Relaxed structures: CdHg3Zn4Te8

In CdHg3Zn4Te8, one Hg atom in 6 (site 2 of 2) was replaced by Al or In. All runs used one cell of 32 atoms, in which the atoms and the lattice relaxed.

CdHg3Zn4Te8 (Pmm2), relaxed in LDA (CP2K):
{"group": "Pmm2", "cell": {"a": 4.408, "b": 8.837, "c": 12.518}, "sites": [["Cd", "1b", 0, 0.5, 0.0071], ["Hg", "1a", 0, 0, 0.4884], ["Hg", "2h", 0.5, 0.2543, 0.7502], ["Te", "1c", 0.5, 0, 0.1308], ["Te", "1c", 0.5, 0, 0.6211], ["Te", "1d", 0.5, 0.5, 0.1395], ["Te", "1d", 0.5, 0.5, 0.6087], ["Te", "2g", 0, 0.2387, 0.8863], ["Te", "2g", 0, 0.2607, 0.3648], ["Zn", "1a", 0, 0, 0.0115], ["Zn", "1b", 0, 0.5, 0.4907], ["Zn", "2h", 0.5, 0.2487, 0.2498]]}

Al substituting for Hg (site 2 of 2) in CdHg3Zn4Te8 (Pmm2), 1 in 6, relaxed in r2SCAN (our DFT code):
32
Lattice="8.9511 0 0 0 8.9896 -0.011 -4.4756 -0.0156 12.6681" pbc="T T T"
Zn 2.188 0.004 0.147
Zn 6.763 0.004 0.147
Cd 2.182 4.487 0.065
Cd 6.769 4.487 0.065
Te 4.476 8.946 1.589
Te 0 0.009 1.713
Te 4.476 4.518 1.681
Te 0 4.477 1.808
Zn 4.476 2.237 3.083
Zn 4.476 6.742 3.125
Zn 0 6.748 3.177
Zn 0 2.24 3.257
Te 2.302 2.343 4.65
Te 6.65 2.343 4.65
Te 2.256 6.643 4.604
Te 6.695 6.643 4.604
Zn 2.246 4.526 6.208
Zn 6.705 4.526 6.208
Hg 2.215 8.969 6.184
Hg 6.736 8.969 6.184
Te 0 4.436 7.649
Te 4.476 4.633 7.827
Te 0 8.969 7.874
Te 4.476 8.879 7.958
Hg 0 2.277 9.492
Hg 4.476 2.295 9.535
Hg 0 6.632 9.454
Al 4.476 6.759 9.5
Te -2.368 6.82 11.124
Te 2.368 6.82 11.124
Te -2.222 2.113 11.241
Te 2.222 2.113 11.241

Al substituting for Hg (site 2 of 2) in CdHg3Zn4Te8 (Pmm2), 1 in 6, relaxed in PBEsol (our DFT code):
32
Lattice="8.8766 0 0 0 8.9094 -0.0082 -4.4383 -0.0115 12.5558" pbc="T T T"
Zn 2.175 0 0.145
Zn 6.702 0 0.145
Cd 2.167 4.453 0.068
Cd 6.709 4.453 0.068
Te 4.438 8.87 1.578
Te 0 0.007 1.688
Te 4.438 4.477 1.671
Te 0 4.438 1.791
Zn 4.438 2.215 3.058
Zn 0 6.693 3.149
Zn 4.438 6.687 3.102
Zn 0 2.213 3.223
Te 2.278 2.319 4.609
Te 6.599 2.319 4.609
Te 2.236 6.58 4.567
Te 6.641 6.58 4.567
Hg 2.211 8.884 6.129
Hg 6.665 8.884 6.129
Zn 2.23 4.479 6.163
Zn 6.647 4.479 6.163
Te 0 4.408 7.6
Te 0 0 7.803
Te 4.438 4.563 7.751
Te 4.438 8.82 7.885
Hg 0 2.266 9.416
Hg 0 6.602 9.354
Al 4.438 6.69 9.415
Hg 4.438 2.274 9.467
Te -2.323 6.764 11.028
Te 2.323 6.764 11.028
Te -2.203 2.104 11.141
Te 2.203 2.104 11.141

Al substituting for Hg (site 2 of 2) in CdHg3Zn4Te8 (Pmm2), 1 in 6, relaxed in LDA (CP2K):
32
Lattice="8.82 0 0 0 8.8523 -0.0049 -4.41 -0.0069 12.4754" pbc="T T T"
Cd 2.155 4.43 0.064
Cd 6.665 4.43 0.064
Zn 2.165 8.848 0.148
Zn 6.655 8.848 0.148
Te 4.41 8.816 1.579
Te 0 0.007 1.676
Te 4.41 4.451 1.664
Te 0 4.413 1.78
Zn 4.41 2.204 3.04
Zn 4.41 6.643 3.087
Zn 0 6.652 3.131
Zn 0 2.199 3.198
Te 2.221 6.534 4.539
Te 6.6 6.534 4.539
Te 2.261 2.309 4.575
Te 6.559 2.309 4.575
Zn 2.216 4.446 6.127
Zn 6.604 4.446 6.127
Hg 2.205 8.829 6.091
Hg 6.615 8.829 6.091
Te 0 4.381 7.553
Te 4.41 4.537 7.693
Te 0 0.002 7.752
Te 4.41 8.768 7.841
Hg 0 6.559 9.304
Hg 0 2.253 9.367
Hg 4.41 2.27 9.397
Al 4.41 6.647 9.354
Te -2.308 6.735 10.958
Te 2.308 6.735 10.958
Te -2.195 2.09 11.073
Te 2.195 2.09 11.073

In substituting for Hg (site 2 of 2) in CdHg3Zn4Te8 (Pmm2), 1 in 6, relaxed in r2SCAN (our DFT code):
32
Lattice="8.9644 0 0 0 8.9978 0.0324 -4.4822 0.0458 12.7955" pbc="T T T"
Cd 2.247 4.513 0.121
Cd 6.718 4.513 0.121
Zn 2.256 0.033 0.181
Zn 6.708 0.033 0.181
Te 0 0.007 1.67
Te 4.482 0.024 1.713
Te 0 4.521 1.794
Te 4.482 4.522 1.811
Zn 0 2.247 3.183
Zn 4.482 2.263 3.22
Zn 0 6.769 3.22
Zn 4.482 6.771 3.233
Te 2.228 2.349 4.661
Te 6.736 2.349 4.661
Te 2.237 6.669 4.693
Te 6.727 6.669 4.693
Zn 2.227 4.496 6.253
Zn 6.737 4.496 6.253
Hg 2.22 9.006 6.27
Hg 6.744 9.006 6.27
Te 4.482 4.442 7.742
Te 0 4.508 7.785
Te 4.482 0.039 7.945
Te 0 0.049 7.953
Hg 0 2.321 9.622
Hg 0 6.723 9.556
In 4.482 6.703 9.619
Hg 4.482 2.287 9.653
Te -2.232 2.211 11.371
Te 2.232 2.211 11.371
Te -2.197 6.929 11.385
Te 2.197 6.929 11.385

In substituting for Hg (site 2 of 2) in CdHg3Zn4Te8 (Pmm2), 1 in 6, relaxed in PBEsol (our DFT code):
32
Lattice="8.8912 0 0 0 8.9257 0.0222 -4.4456 0.0315 12.66" pbc="T T T"
Cd 2.219 4.467 0.116
Cd 6.672 4.467 0.116
Zn 2.225 0.026 0.175
Zn 6.667 0.026 0.175
Te 0 0.004 1.663
Te 4.446 0.012 1.674
Te 0 4.479 1.779
Te 4.446 4.481 1.776
Zn 0 2.225 3.163
Zn 4.446 2.234 3.167
Zn 0 6.714 3.186
Zn 4.446 6.715 3.181
Te 2.222 2.328 4.616
Te 6.669 2.328 4.616
Te 2.226 6.608 4.635
Te 6.666 6.608 4.635
Zn 2.208 4.46 6.193
Zn 6.683 4.46 6.193
Hg 2.195 8.926 6.189
Hg 6.696 8.926 6.189
Te 4.446 4.413 7.682
Te 0 4.46 7.699
Te 4.446 0.055 7.849
Te 0 0.04 7.868
Hg 0 6.661 9.444
Hg 0 2.298 9.514
In 4.446 6.672 9.501
Hg 4.446 2.273 9.564
Te -2.211 2.174 11.247
Te 2.211 2.174 11.247
Te -2.184 6.845 11.251
Te 2.184 6.845 11.251

In substituting for Hg (site 2 of 2) in CdHg3Zn4Te8 (Pmm2), 1 in 6, relaxed in LDA (CP2K):
32
Lattice="8.8298 0 0 0 8.8608 0.0379 -4.4149 0.0537 12.5971" pbc="T T T"
Cd 2.214 4.448 0.122
Cd 6.616 4.448 0.122
Zn 2.224 0.037 0.179
Zn 6.605 0.037 0.179
Te 4.415 0.034 1.687
Te 0 8.866 1.675
Te 0 4.451 1.773
Te 4.415 4.454 1.791
Zn 0 2.203 3.129
Zn 4.415 2.229 3.18
Zn 0 6.67 3.172
Zn 4.415 6.677 3.184
Te 2.19 2.316 4.59
Te 6.64 2.316 4.59
Te 2.204 6.569 4.622
Te 6.626 6.569 4.622
Zn 2.19 4.428 6.16
Zn 6.64 4.428 6.16
Hg 2.192 8.869 6.181
Hg 6.638 8.869 6.181
Te 4.415 4.36 7.61
Te 0 4.453 7.668
Te 0 0.05 7.83
Te 4.415 0.05 7.823
Hg 0 6.626 9.432
Hg 0 2.296 9.465
Hg 4.415 2.264 9.51
In 4.415 6.589 9.469
Te -2.194 2.19 11.193
Te 2.194 2.19 11.193
Te -2.161 6.839 11.219
Te 2.161 6.839 11.219
